Relaxed structures from a DFT study of Y on Ga's site in GaAs (F-43m)

They can include metastable forms and reference structures, such as a clean host or a free molecule. Learned potentials proposed many of the starting structures, and made any amorphous part.

A periodic cell (As27Ga26Y, charge -1, net moment 1 μB), relaxed in DD-RSH-CAM:
54
Lattice="-8.502 0 8.502 0 8.502 8.502 -8.502 8.502 0" pbc="T T T"
Ga -2.877 0.032 2.904
Ga -5.638 2.89 2.865
Ga -8.479 5.668 2.915
As -4.217 4.321 4.287
As -7.049 7.12 4.282
As -9.912 9.954 4.282
Ga -5.599 0.032 5.629
Ga -8.461 2.93 5.658
Ga -2.795 2.915 5.707
Ga -11.329 5.68 5.676
Ga -5.601 5.745 5.73
Ga -8.496 8.516 5.683
Ga -5.648 11.316 5.678
As -7.031 4.293 7.105
As -9.907 7.091 7.099
As -7.076 9.932 7.118
As -12.721 9.954 7.094
As -9.87 12.874 7.134
As -4.182 7.167 7.174
Y -0.929 7.579 7.58
Ga -11.348 2.927 8.541
Ga -14.09 5.668 8.528
Ga -8.49 5.669 8.516
Ga -11.32 8.517 8.511
Ga -14.341 11.156 8.521
Ga -8.475 11.382 8.529
Ga -5.653 8.52 8.56
Ga -11.483 14.084 8.694
As -15.91 9.605 9.597
As -7.071 7.092 9.933
As -9.885 9.933 9.93
As -12.883 12.583 9.935
As -7.06 12.806 9.946
As -9.902 4.291 9.973
As -12.722 7.12 9.959
As -4.235 9.969 9.951
As -10.026 15.502 10.126
Ga -14.314 8.582 11.193
Ga -16.984 11.158 11.167
Ga -14.178 14.132 11.326
Ga -11.274 5.745 11.406
Ga -8.443 8.52 11.351
Ga -11.325 11.317 11.357
As -15.57 12.586 12.624
As -12.82 9.9 12.686
As -12.766 15.567 12.742
As -9.826 7.166 12.825
As -7.053 9.969 12.771
As -9.923 12.757 12.761
Ga -16.808 14.085 14.03
Ga -11.335 8.69 14.17
As -15.386 15.509 15.49
As -9.903 10.174 15.6
As -12.748 12.757 15.584
